Relaxed structures: TiCoPt2Al2

In TiCoPt2Al2, every Pt atom was replaced by Ni, Cu or Ag. Each began in the structure of TiCoPt2Al2, and the atoms and the lattice relaxed within its symmetry.

TiCoNi2Al2 (Amm2), relaxed in PBE:
{"group": "Amm2", "cell": {"a": 3.843, "b": 3.792, "c": 10.42}, "sites": [["Al", "2a", 0, 0, 0.5091], ["Al", "2b", 0.5, 0, 0.0114], ["Co", "2a", 0, 0, 0.1592], ["Ni", "2b", 0.5, 0, 0.3373], ["Ni", "2b", 0.5, 0, 0.6696], ["Ti", "2a", 0, 0, 0.8134]]}

TiCoAg2Al2 (Amm2), held on the lattice of TiCoPt2Al2, relaxed in PBE:
{"group": "Amm2", "cell": {"a": 3.96, "b": 3.884, "c": 11.149}, "sites": [["Ag", "2b", 0.5, 0, 0.3424], ["Ag", "2b", 0.5, 0, 0.665], ["Al", "2a", 0, 0, 0.5082], ["Al", "2b", 0.5, 0, 0.0087], ["Co", "2a", 0, 0, 0.1482], ["Ti", "2a", 0, 0, 0.8275]]}
